Computed properties of Pb4AsTe2Br (P1)

This crystal was modelled from Pb4AsTe2Br (C2/m; itself made from Pb2STe by substitution) by rearranging the As and Te atoms into a pattern of space group P1.

Structure relaxed by PBE in the program VASP. Also run on that structure: the hybrid PBE0@PBE (GPAW). Relaxed separately: the machine-learned potential PET-OMAD-S.

Computing times, on virtual CPUs of a shared server
Method | k-points | One run
PBE (VASP) | 3×3×3 | not given
PBE0@PBE (GPAW) | 2×2×2 | 4.5 min on 8 CPUs
PET-OMAD-S | n/a | under 1 s on 1 CPU
One run is the wall time to compute the 16-atom cell from scratch, at fixed geometry with those k-points, plus any analysis of its bands, orbitals and charges, which differs between methods.

Spin-orbit coupling is left out of the properties listed below, though the crystal holds Pb and Te. The formation energy's elemental references include the Br2 molecule.

The crystal is triclinic (P1). Its primitive cell in extended XYZ format, in Å:
16
Lattice="-7.5567 2.2872 0.0352 -0.005 9.1322 -0.0011 1.4117 -4.5659 -7.8388" pbc="T T T"
As 1.403 4.561 -7.834
As -2.724 4.579 -5.871
Te -0.086 4.565 -0.013
Te -2.672 -0.002 -5.877
Te -3.47 6.869 -1.965
Te -3.384 2.271 -1.943
Br -6.848 9.124 -3.893
Br -6.847 4.574 -3.9
Pb -4.633 6.753 -5.159
Pb -4.544 2.395 -5.054
Pb -0.588 -2.532 -6.887
Pb -0.682 2.539 -6.963
Pb -5.592 9.233 -0.623
Pb -5.66 4.461 -0.765
Pb -1.339 -0.054 -2.687
Pb -1.536 4.623 -3.005

Property | Method and value
Band gap (eV) | PBE gives 0.26, PBE0@PBE gives 1.16
Formation energy (eV/atom) | PBE gives −0.421, PET-OMAD-S gives −0.387
Volume per atom (Å³) | PBE gives 33.78, PET-OMAD-S gives 31.67
Bulk modulus (GPa) | PET-OMAD-S gives 37

The PBE gap is so narrow that the bands may be crossed or inverted. mBJ in the program VASP has no result, as it failed a test of convergence.

At 0 K, PET-OMAD-S finds no imaginary vibration at the zone centre.